Relaxed structures: VSe5

In a sheet of VSe5, one V atom in 6 was replaced by Ti, Nb or Mo. All runs used one cell of 36 atoms, in which the atoms and the in-plane lattice relaxed.

A sheet of VSe5, spin-polarized, relaxed in r2SCAN:
36
Lattice="12.0504 0 0 0 10.7547 0 0 0 17.8315" pbc="T T F"
Se 1.871 1.792 6.495
Se 4.155 1.792 6.495
Se 1.871 5.377 6.495
Se 4.155 5.377 6.495
Se 1.871 8.962 6.495
Se 4.155 8.962 6.495
V 3.013 0 8.012
Se 9.038 0 7.956
V 3.013 3.585 8.012
Se 9.038 3.585 7.956
V 3.013 7.17 8.012
Se 9.038 7.17 7.956
Se 6.825 1.792 8.472
Se 11.251 1.792 8.472
Se 6.825 5.377 8.472
Se 11.251 5.377 8.472
Se 6.825 8.962 8.472
Se 11.251 8.962 8.472
Se 0.8 0 9.359
Se 5.226 0 9.359
Se 0.8 3.585 9.359
Se 5.226 3.585 9.359
Se 0.8 7.17 9.359
Se 5.226 7.17 9.359
V 9.038 1.792 9.82
V 9.038 5.377 9.82
V 9.038 8.962 9.82
Se 3.013 1.792 9.876
Se 3.013 5.377 9.876
Se 3.013 8.962 9.876
Se 7.896 0 11.337
Se 10.18 0 11.337
Se 7.896 3.585 11.337
Se 10.18 3.585 11.337
Se 7.896 7.17 11.337
Se 10.18 7.17 11.337

A sheet of VSe5, spin-polarized, relaxed in PBEsol:
36
Lattice="11.8991 0 0 0 10.5819 0 0 0 17.8315" pbc="T T F"
Se 1.826 1.764 6.596
Se 4.124 1.764 6.596
Se 1.826 5.291 6.596
Se 4.124 5.291 6.596
Se 1.826 8.818 6.596
Se 4.124 8.818 6.596
Se 8.924 0 7.902
Se 8.924 3.527 7.902
Se 8.924 7.055 7.902
V 2.975 0 8.072
V 2.975 3.527 8.072
V 2.975 7.055 8.072
Se 6.751 1.764 8.44
Se 11.098 1.764 8.44
Se 6.751 5.291 8.44
Se 11.098 5.291 8.44
Se 6.751 8.818 8.44
Se 11.098 8.818 8.44
Se 0.801 0 9.392
Se 5.148 0 9.392
Se 0.801 3.527 9.392
Se 5.148 3.527 9.392
Se 0.801 7.055 9.392
Se 5.148 7.055 9.392
V 8.924 1.764 9.759
V 8.924 5.291 9.759
V 8.924 8.818 9.759
Se 2.975 1.764 9.93
Se 2.975 5.291 9.93
Se 2.975 8.818 9.93
Se 7.775 0 11.236
Se 10.073 0 11.236
Se 7.775 3.527 11.236
Se 10.073 3.527 11.236
Se 7.775 7.055 11.236
Se 10.073 7.055 11.236

Ti substituting for V in a sheet of VSe5, 1 in 6, spin-polarized, relaxed in r2SCAN:
36
Lattice="12.0978 0 0 0 10.7297 0 0 0 17.8315" pbc="T T F"
Se 1.872 1.821 6.462
Se 4.177 1.821 6.462
Se 1.884 5.365 6.519
Se 4.165 5.365 6.519
Se 1.872 8.908 6.462
Se 4.177 8.908 6.462
Ti 3.024 0 7.985
Se 9.073 0 7.951
V 3.024 3.56 8.021
Se 9.073 3.581 7.955
Se 9.073 7.148 7.955
V 3.024 7.17 8.021
Se 6.864 1.787 8.472
Se 11.283 1.787 8.472
Se 6.843 5.365 8.48
Se 11.303 5.365 8.48
Se 6.864 8.943 8.472
Se 11.283 8.943 8.472
Se 0.755 0 9.361
Se 5.294 0 9.361
Se 0.804 3.572 9.367
Se 5.245 3.572 9.367
Se 0.804 7.158 9.367
Se 5.245 7.158 9.367
V 9.073 1.789 9.82
V 9.073 5.365 9.819
V 9.073 8.94 9.82
Se 3.024 1.786 9.903
Se 3.024 5.365 9.875
Se 3.024 8.944 9.903
Se 7.93 0 11.334
Se 10.216 0 11.334
Se 7.931 3.577 11.338
Se 10.216 3.577 11.338
Se 7.931 7.153 11.338
Se 10.216 7.153 11.338

Ti substituting for V in a sheet of VSe5, 1 in 6, spin-polarized, relaxed in PBEsol:
36
Lattice="11.9395 0 0 0 10.5464 0 0 0 17.8315" pbc="T T F"
Se 1.826 1.798 6.544
Se 4.144 1.798 6.544
Se 1.826 8.748 6.544
Se 4.144 8.748 6.544
Se 1.838 5.273 6.634
Se 4.132 5.273 6.634
Se 8.955 0 7.895
Se 8.955 3.519 7.898
Se 8.955 7.027 7.898
Ti 2.985 0 8.043
V 2.985 3.485 8.088
V 2.985 7.062 8.088
Se 6.781 1.757 8.441
Se 11.128 1.757 8.441
Se 6.766 5.273 8.447
Se 11.144 5.273 8.447
Se 6.781 8.79 8.441
Se 11.128 8.79 8.441
Se 0.762 0 9.398
Se 5.207 0 9.398
Se 0.804 3.507 9.403
Se 5.166 3.507 9.403
Se 0.804 7.04 9.403
Se 5.166 7.04 9.403
V 8.955 1.759 9.757
V 8.955 5.273 9.757
V 8.955 8.788 9.757
Se 2.985 5.273 9.927
Se 2.985 1.764 9.972
Se 2.985 8.783 9.972
Se 7.804 0 11.231
Se 10.105 0 11.231
Se 7.806 3.516 11.237
Se 10.104 3.516 11.237
Se 7.806 7.031 11.237
Se 10.104 7.031 11.237

Nb substituting for V in a sheet of VSe5, 1 in 6, spin-polarized, relaxed in r2SCAN:
36
Lattice="12.1195 0 0 0 10.7389 0 0 0 17.8315" pbc="T T F"
Se 1.881 1.844 6.432
Se 4.179 1.844 6.432
Se 1.881 8.895 6.432
Se 4.179 8.895 6.432
Se 1.89 5.369 6.524
Se 4.17 5.369 6.524
Se 9.09 3.567 7.949
Se 9.09 7.172 7.949
Nb 3.03 0 8.031
Se 9.09 0 7.952
V 3.03 3.56 8.024
V 3.03 7.179 8.024
Se 6.894 1.792 8.466
Se 11.285 1.792 8.466
Se 6.844 5.369 8.473
Se 11.335 5.369 8.473
Se 6.894 8.947 8.466
Se 11.285 8.947 8.466
Se 0.721 0 9.378
Se 5.339 0 9.378
Se 0.82 3.586 9.368
Se 5.24 3.586 9.368
Se 0.82 7.153 9.368
Se 5.24 7.153 9.368
V 9.09 1.789 9.823
V 9.09 5.369 9.8
V 9.09 8.95 9.823
Se 3.03 5.369 9.874
Se 3.03 1.84 9.951
Se 3.03 8.899 9.951
Se 7.948 0 11.343
Se 10.232 0 11.343
Se 7.948 3.586 11.329
Se 10.231 3.586 11.329
Se 7.948 7.153 11.329
Se 10.231 7.153 11.329

Nb substituting for V in a sheet of VSe5, 1 in 6, spin-polarized, relaxed in PBEsol:
36
Lattice="12.0582 0 0 0 10.4483 0 0 0 17.8315" pbc="T T F"
Se 1.856 1.79 6.556
Se 4.173 1.79 6.556
Se 1.856 8.658 6.556
Se 4.173 8.658 6.556
Se 1.868 5.224 6.684
Se 4.161 5.224 6.684
Se 9.044 0 7.846
Se 9.044 3.478 7.845
Se 9.044 6.97 7.845
Nb 3.015 0 8.144
V 3.015 3.434 8.144
V 3.015 7.014 8.144
Se 6.872 1.749 8.401
Se 11.215 1.749 8.401
Se 6.827 5.224 8.416
Se 11.261 5.224 8.416
Se 6.872 8.699 8.401
Se 11.215 8.699 8.401
Se 0.721 0 9.43
Se 5.308 0 9.43
Se 0.818 3.482 9.428
Se 5.211 3.482 9.428
Se 0.818 6.966 9.428
Se 5.211 6.966 9.428
V 9.044 1.739 9.712
V 9.044 5.224 9.697
V 9.044 8.709 9.712
Se 3.015 5.224 9.965
Se 3.015 1.779 10.063
Se 3.015 8.669 10.063
Se 7.893 0 11.204
Se 10.194 0 11.204
Se 7.894 3.486 11.194
Se 10.193 3.486 11.194
Se 7.894 6.962 11.194
Se 10.193 6.962 11.194

Mo substituting for V in a sheet of VSe5, 1 in 6, spin-polarized, relaxed in r2SCAN:
36
Lattice="12.1609 0 0 0 10.7283 0 0 0 17.8315" pbc="T T F"
Se 1.894 1.797 6.548
Se 4.187 1.797 6.548
Se 1.895 5.364 6.522
Se 4.185 5.364 6.522
Se 1.894 8.932 6.548
Se 4.187 8.932 6.548
Se 9.121 0 7.908
Se 9.121 3.561 7.91
Se 9.121 7.168 7.91
Mo 3.04 0 8.114
V 3.04 3.604 8.064
V 3.04 7.124 8.064
Se 6.934 1.795 8.423
Se 11.307 1.795 8.423
Se 6.873 5.364 8.45
Se 11.369 5.364 8.45
Se 6.934 8.934 8.423
Se 11.307 8.934 8.423
Se 0.745 0 9.374
Se 5.335 0 9.374
Se 0.821 3.598 9.381
Se 5.26 3.598 9.381
Se 0.821 7.13 9.381
Se 5.26 7.13 9.381
V 9.121 1.781 9.782
V 9.121 5.364 9.764
V 9.121 8.947 9.782
Se 3.04 1.821 9.932
Se 3.04 5.364 9.927
Se 3.04 8.908 9.932
Se 7.978 0 11.308
Se 10.263 0 11.308
Se 7.978 3.579 11.291
Se 10.263 3.579 11.291
Se 7.978 7.149 11.291
Se 10.263 7.149 11.291

Mo substituting for V in a sheet of VSe5, 1 in 6, spin-polarized, relaxed in PBEsol:
36
Lattice="12.0923 0 0 0 10.3687 0 0 0 17.8315" pbc="T T F"
Se 1.872 1.727 6.606
Se 4.174 1.727 6.606
Se 1.872 8.641 6.606
Se 4.174 8.641 6.606
Se 1.876 5.184 6.714
Se 4.17 5.184 6.714
Se 9.069 0 7.809
Se 9.069 3.457 7.812
Se 9.069 6.911 7.812
Mo 3.023 0 8.208
V 3.023 3.381 8.183
V 3.023 6.987 8.183
Se 6.887 1.745 8.367
Se 11.252 1.745 8.367
Se 6.853 5.184 8.396
Se 11.285 5.184 8.396
Se 6.887 8.623 8.367
Se 11.252 8.623 8.367
Se 0.754 0 9.432
Se 5.292 0 9.432
Se 0.808 3.445 9.437
Se 5.238 3.445 9.437
Se 0.808 6.924 9.437
Se 5.238 6.924 9.437
V 9.069 1.73 9.679
V 9.069 5.184 9.68
V 9.069 8.639 9.679
Se 3.023 5.184 9.983
Se 3.023 1.741 10.083
Se 3.023 8.628 10.083
Se 7.92 0 11.176
Se 10.219 0 11.176
Se 7.918 3.456 11.174
Se 10.22 3.456 11.174
Se 7.918 6.913 11.174
Se 10.22 6.913 11.174
